MgZn4S2Se3 (R3m)

MgZn4S2Se3 was modelled from MgCd4S2Se3 (R3m; itself made from CdSe by substitution) by replacing Cd by Zn.

We optimised the atoms and lattice with plane-wave r2SCAN in VASP, keeping the symmetry. We then ran G0W0@r2SCAN (VASP) on the result. For comparison we relaxed it with PBEsol (VASP).

Computing times, on virtual CPUs of a shared Intel Xeon server
Method | k-points | One run
r2SCAN (VASP) | 7×7×7 | 3.9 min on 6 CPUs
PBEsol (VASP) | 7×7×7 | 3.7 min on 1 CPU
TPSS (VASP) | 7×7×7 | 53 min on 2 CPUs
HSE06 (VASP) | 4×4×4 | 11 min on 16 CPUs
G0W0@r2SCAN (VASP) | 3×3×3 | 22 min on 16 CPUs
evGW0@PBEsol (VASP) | 3×3×3 | 36 min on 16 CPUs
One run is the wall time to compute the 10-atom cell from scratch, at fixed geometry with those k-points, plus any analysis of its bands, orbitals and charges, which differs between methods.

The G0W0@r2SCAN gap is rough, as its basis and k-mesh aren't fully converged. The formation energy's elemental references include the S8 molecule.

Trigonal, R3m (No. 160, hexagonal axes), with a = 3.965 Å, c = 48.573 Å
Mg 3a (0, 0, 0.2013)
S 3a (0, 0, 0.7493), 3a (0, 0, 0.5512)
Se 3a (0, 0, 0.3511), 3a (0, 0, 0.1483), 3a (0, 0, 0.9501)
Zn 3a (0, 0, 0.0005), 3a (0, 0, 0.4017), 3a (0, 0, 0.7973), 3a (0, 0, 0.5992)

Mg has 3 S at 2.43 and 1 Se at 2.57 Å.

Band gap (eV): r2SCAN gives 2.15, G0W0@r2SCAN gives 2.96, PBEsol gives 1.50
Formation energy (eV/atom): r2SCAN gives −1.023, PBEsol gives −0.833
Volume per atom (Å³): r2SCAN gives 22.05, PBEsol gives 21.80
Harmonic-mean electron mass (m_e): r2SCAN gives 0.167, PBEsol gives 0.133
Harmonic-mean hole mass (m_e): r2SCAN gives 0.39, PBEsol gives 0.32

In r2SCAN the gap is direct; the valence edge is mainly Se p; the conduction edge is mainly Zn s and Se s. The self-consistent evGW0@PBEsol in the program VASP gives a band gap of 2.87 eV.

At 0 K, the machine-learned potential PET-OMat-S finds no imaginary vibration in a supercell of 40 atoms.